Relaxed structures: Zr3Se2Te4

One point defect at a time was put into Zr3Se2Te4: Se vacancy; Zr vacancy (next to 6 Se); Zr vacancy (next to 6 Te). The perfect cell has 36 atoms. Its lattice was held, and the atoms relaxed.

A neutral Se vacancy in Zr3Se2Te4 (P-3m1), 36-atom cell, relaxed in r2SCAN+D3(BJ):
{"group": "P3m1", "cell": {"a": 7.813, "c": 19.697}, "sites": [["Se", "1c", "2/3", "1/3", 0.9026], ["Se", "3d", 0.1594, 0.3188, 0.9344], ["Se", "3d", 0.5006, 0.0011, 0.0797], ["Te", "1a", 0, 0, 0.4193], ["Te", "1a", 0, 0, 0.7635], ["Te", "1c", "2/3", "1/3", 0.2364], ["Te", "1c", "2/3", "1/3", 0.5802], ["Te", "3d", 0.0011, 0.5006, 0.4189], ["Te", "3d", 0.0026, 0.5013, 0.7626], ["Te", "3d", 0.1658, 0.3317, 0.2357], ["Te", "3d", 0.1661, 0.3321, 0.5796], ["Zr", "1b", "1/3", "2/3", 0.0042], ["Zr", "1b", "1/3", "2/3", 0.3266], ["Zr", "1b", "1/3", "2/3", 0.6698], ["Zr", "3d", 0.3332, 0.1666, 0.6716], ["Zr", "3d", 0.3337, 0.1668, 0.3279], ["Zr", "3d", 0.3855, 0.1927, 0.9958]]}

A neutral Se vacancy in Zr3Se2Te4 (P-3m1), 36-atom cell, relaxed in rVV10:
{"group": "P3m1", "cell": {"a": 7.867, "c": 19.773}, "sites": [["Se", "1c", "2/3", "1/3", 0.9032], ["Se", "3d", 0.1598, 0.3195, 0.932], ["Se", "3d", 0.5007, 0.0014, 0.0811], ["Te", "1a", 0, 0, 0.4203], ["Te", "1a", 0, 0, 0.766], ["Te", "1c", "2/3", "1/3", 0.2343], ["Te", "1c", "2/3", "1/3", 0.5794], ["Te", "3d", 0.0014, 0.5007, 0.4199], ["Te", "3d", 0.003, 0.5015, 0.7651], ["Te", "3d", 0.1655, 0.331, 0.2333], ["Te", "3d", 0.166, 0.3321, 0.5788], ["Zr", "1b", "1/3", "2/3", 0.0044], ["Zr", "1b", "1/3", "2/3", 0.3256], ["Zr", "1b", "1/3", "2/3", 0.6704], ["Zr", "3d", 0.3331, 0.1666, 0.6724], ["Zr", "3d", 0.3338, 0.1669, 0.3274], ["Zr", "3d", 0.3817, 0.1908, 0.9959]]}

A neutral Zr vacancy (next to 6 Se) in Zr3Se2Te4 (P-3m1), 36-atom cell, relaxed in r2SCAN+D3(BJ):
{"group": "P-3m1", "cell": {"a": 7.813, "c": 19.697}, "sites": [["Se", "2d", "1/3", "2/3", 0.9213], ["Se", "6i", 0.172, 0.3439, 0.0746], ["Te", "2d", "1/3", "2/3", 0.2294], ["Te", "2d", "1/3", "2/3", 0.5857], ["Te", "6i", 0.1664, 0.3328, 0.7697], ["Te", "6i", 0.1669, 0.3338, 0.4145], ["Zr", "2c", 0, 0, 0.3222], ["Zr", "3e", 0, 0.5, 0], ["Zr", "6i", 0.0002, 0.5001, 0.3218]]}

A neutral Zr vacancy (next to 6 Se) in Zr3Se2Te4 (P-3m1), 36-atom cell, relaxed in rVV10:
{"group": "P-3m1", "cell": {"a": 7.867, "c": 19.773}, "sites": [["Se", "2d", "1/3", "2/3", 0.92], ["Se", "6i", 0.171, 0.342, 0.0761], ["Te", "2d", "1/3", "2/3", 0.2279], ["Te", "2d", "1/3", "2/3", 0.5836], ["Te", "6i", 0.1663, 0.3326, 0.7706], ["Te", "6i", 0.167, 0.3339, 0.4167], ["Zr", "2c", 0, 0, 0.323], ["Zr", "3e", 0, 0.5, 0], ["Zr", "6i", 0.0004, 0.5002, 0.3224]]}

A neutral Zr vacancy (next to 6 Te) in Zr3Se2Te4 (P-3m1), 36-atom cell, relaxed in r2SCAN+D3(BJ):
{"group": "P3m1", "cell": {"a": 7.813, "c": 19.697}, "sites": [["Se", "1b", "1/3", "2/3", 0.9226], ["Se", "1c", "2/3", "1/3", 0.0762], ["Se", "3d", 0.1668, 0.3335, 0.0765], ["Se", "3d", 0.333, 0.1665, 0.9227], ["Te", "1b", "1/3", "2/3", 0.2376], ["Te", "1b", "1/3", "2/3", 0.5782], ["Te", "1c", "2/3", "1/3", 0.4224], ["Te", "1c", "2/3", "1/3", 0.7627], ["Te", "3d", 0.1612, 0.3223, 0.4177], ["Te", "3d", 0.1669, 0.3338, 0.7632], ["Te", "3d", 0.3328, 0.1664, 0.58], ["Te", "3d", 0.3425, 0.1712, 0.2388], ["Zr", "1a", 0, 0, 0.6717], ["Zr", "1a", 0, 0, 0], ["Zr", "3d", 0.0006, 0.5003, 0.6711], ["Zr", "3d", 0.0019, 0.5009, 0.3308], ["Zr", "3d", 0.5, 0, 0.9998]]}

A neutral Zr vacancy (next to 6 Te) in Zr3Se2Te4 (P-3m1), 36-atom cell, relaxed in rVV10:
{"group": "P3m1", "cell": {"a": 7.867, "c": 19.773}, "sites": [["Se", "1b", "1/3", "2/3", 0.9217], ["Se", "1c", "2/3", "1/3", 0.0789], ["Se", "3d", 0.1665, 0.3331, 0.0785], ["Se", "3d", 0.3334, 0.1667, 0.9216], ["Te", "1b", "1/3", "2/3", 0.2343], ["Te", "1b", "1/3", "2/3", 0.5771], ["Te", "1c", "2/3", "1/3", 0.4219], ["Te", "1c", "2/3", "1/3", 0.7651], ["Te", "3d", 0.1627, 0.3254, 0.418], ["Te", "3d", 0.1669, 0.3338, 0.7656], ["Te", "3d", 0.3308, 0.1654, 0.2373], ["Te", "3d", 0.3328, 0.1664, 0.579], ["Zr", "1a", 0, 0, 0.0001], ["Zr", "1a", 0, 0, 0.6724], ["Zr", "3d", 0.0005, 0.5003, 0.3282], ["Zr", "3d", 0.0007, 0.5003, 0.6718], ["Zr", "3d", 0.5001, 0.0002, 0.0005]]}
